Relaxed structures: TiCoAs

Hydrostatic pressure was applied to TiCoAs. The atoms and the lattice relaxed at each pressure.

TiCoAs (F-43m), at 2.5 GPa, relaxed in PBEsol (VASP):
{"group": "F-43m", "cell": {"a": 5.513}, "sites": [["As", "4b", 0, 0, 0.5], ["Co", "4d", 0.25, 0.25, 0.75], ["Ti", "4a", 0, 0, 0]]}

TiCoAs (F-43m), at 5 GPa, relaxed in PBEsol (VASP):
{"group": "F-43m", "cell": {"a": 5.49}, "sites": [["As", "4b", 0, 0, 0.5], ["Co", "4d", 0.25, 0.25, 0.75], ["Ti", "4a", 0, 0, 0]]}

TiCoAs (F-43m), at 10 GPa, relaxed in PBEsol (VASP):
{"group": "F-43m", "cell": {"a": 5.447}, "sites": [["As", "4b", 0, 0, 0.5], ["Co", "4d", 0.25, 0.25, 0.75], ["Ti", "4a", 0, 0, 0]]}
